Relaxed structures: ScPdSb

Films of ScPdSb with (110) faces were cut to different thicknesses. Each has the bulk's composition, and bare surfaces. Indices refer to the conventional cell of the ordered crystal (F-43m). The in-plane lattice was held at the bulk's, and all atoms relaxed.

The (110) surface of ScPdSb (F-43m), 4.4 Å film, relaxed in PBEsol:
6
Lattice="6.2917 0 0 0 4.4489 0 0 0 15.2243" pbc="T T F"
Sb 3.175 2.224 6.381
Pd 1.556 0 6.576
Sc 6.279 2.224 6.725
Sc 3.133 0 8.499
Pd 4.702 2.224 8.649
Sb 0.029 0 8.843

The (110) surface of ScPdSb (F-43m), 4.4 Å film, relaxed in r2SCAN:
6
Lattice="6.3416 0 0 0 4.4842 0 0 0 15.2243" pbc="T T F"
Sb 3.211 2.242 6.36
Pd 1.554 0 6.563
Sc 6.332 2.242 6.749
Sc 3.161 0 8.475
Pd 4.725 2.242 8.661
Sb 0.041 0 8.864

The (110) surface of ScPdSb (F-43m), 6.7 Å film, relaxed in PBEsol:
9
Lattice="6.2917 0 0 0 4.4489 0 0 0 17.4486" pbc="T T F"
Sb 3.198 2.224 6.347
Pd 1.57 0 6.642
Sc 0.018 2.224 6.587
Sc 3.096 0 8.724
Sb 6.209 0 8.724
Pd 4.717 2.224 8.724
Pd 1.57 0 10.807
Sc 0.018 2.224 10.862
Sb 3.198 2.224 11.102

The (110) surface of ScPdSb (F-43m), 6.7 Å film, relaxed in r2SCAN:
9
Lattice="6.3416 0 0 0 4.4842 0 0 0 17.4486" pbc="T T F"
Sb 3.227 2.242 6.324
Pd 1.576 0 6.641
Sc 0.019 2.242 6.583
Sc 3.126 0 8.724
Sb 6.252 0 8.724
Pd 4.759 2.242 8.724
Pd 1.576 0 10.808
Sc 0.019 2.242 10.865
Sb 3.227 2.242 11.124

The (110) surface of ScPdSb (F-43m), 8.9 Å film, relaxed in PBEsol:
12
Lattice="6.2917 0 0 0 4.4489 0 0 0 19.6729" pbc="T T F"
Sb 3.213 2.224 6.365
Pd 1.583 0 6.635
Sc 0.017 2.224 6.625
Sc 3.118 0 8.676
Sb 6.238 0 8.726
Pd 4.706 2.224 8.755
Pd 1.56 0 10.918
Sb 3.092 2.224 10.947
Sc 6.264 2.224 10.997
Sc 3.162 0 13.048
Pd 4.729 2.224 13.038
Sb 0.067 0 13.308

The (110) surface of ScPdSb (F-43m), 8.9 Å film, relaxed in r2SCAN:
12
Lattice="6.3416 0 0 0 4.4842 0 0 0 19.6729" pbc="T T F"
Sb 3.244 2.242 6.336
Pd 1.586 0 6.618
Sc 0.014 2.242 6.615
Sc 3.148 0 8.655
Sb 6.286 0 8.719
Pd 4.747 2.242 8.757
Pd 1.576 0 10.915
Sb 3.115 2.242 10.954
Sc 6.319 2.242 11.018
Sc 3.185 0 13.058
Pd 4.757 2.242 13.055
Sb 0.073 0 13.337

The (110) surface of ScPdSb (F-43m), 11.1 Å film, relaxed in PBEsol:
15
Lattice="6.2917 0 0 0 4.4489 0 0 0 21.8972" pbc="T T F"
Sb 3.223 2.224 6.359
Pd 1.593 0 6.641
Sc 0.031 2.224 6.605
Sc 3.114 0 8.697
Sb 6.243 0 8.724
Pd 4.717 2.224 8.742
Pd 1.529 0 10.949
Sb 3.117 2.224 10.949
Sc 6.274 2.224 10.949
Sc 3.114 0 13.2
Sb 6.243 0 13.173
Pd 4.717 2.224 13.156
Pd 1.593 0 15.256
Sc 0.031 2.224 15.292
Sb 3.223 2.224 15.538

The (110) surface of ScPdSb (F-43m), 11.1 Å film, relaxed in r2SCAN:
15
Lattice="6.3416 0 0 0 4.4842 0 0 0 21.8972" pbc="T T F"
Sb 3.251 2.242 6.32
Pd 1.6 0 6.62
Sc 0.036 2.242 6.594
Sc 3.142 0 8.674
Sb 6.288 0 8.709
Pd 4.757 2.242 8.734
Pd 1.54 0 10.949
Sb 3.135 2.242 10.949
Sc 6.327 2.242 10.949
Sc 3.142 0 13.224
Sb 6.288 0 13.188
Pd 4.757 2.242 13.163
Pd 1.6 0 15.278
Sc 0.036 2.242 15.303
Sb 3.251 2.242 15.578
